Tetragonal TiNb3Co8 from first principles

The starting structure is that of NbCo2 (Fd-3m), with 1/4 of the Nb replaced by Ti in one ordered arrangement.

Method
PBE: plane-wave DFT (Quantum ESPRESSO), gave the structure
MACE-MPA-0: machine-learned potential, relaxed for itself

Computing times, on virtual CPUs of a shared server
Method | k-points | One run
PBE (Quantum ESPRESSO) | 6×6×5 | 5.7 min on 8 CPUs
MACE-MPA-0 | n/a | under 1 s on 1 CPU
One run is the wall time to compute the 12-atom cell from scratch, at fixed geometry with those k-points, plus any analysis of its bands, orbitals and charges, which differs between methods.

The density of states is a broadened average over interpolated bands, and can be 20% or more from the value at the Fermi level itself. The spins were started parallel, and another order may lie lower.

Structure
data_TiNb3Co8
_symmetry_space_group_name_H-M 'P-4m2'
_symmetry_Int_Tables_number 115
_cell_length_a 4.743
_cell_length_b 4.743
_cell_length_c 6.71
_cell_angle_alpha 90
_cell_angle_beta 90
_cell_angle_gamma 90
loop_
_atom_site_label
_atom_site_fract_x
_atom_site_fract_y
_atom_site_fract_z
Ti1 0 0 0
Co1 0.2499 0 0.3741
Co2 0.5 0.2485 0.1247
Nb1 0 0.5 0.2464
Nb2 0.5 0.5 0.5

Stability
At 0 K, MACE-MPA-0 finds no imaginary vibration in a supercell of 48 atoms.

Properties
Property | PBE | MACE-MPA-0
Formation energy (eV/atom) | −0.172 | −0.192
Spin moment per atom (μB) | 0.25 | n/a
Volume per atom (Å³) | 12.58 | 12.71
Bulk modulus (GPa) | n/a | 217
Density of states within 0.4 eV of E_F (states/eV per atom) | 1.55 | n/a

It has no band gap in PBE, and the states at the Fermi level are mainly Co d. In VASP, PBE converged to another spin state.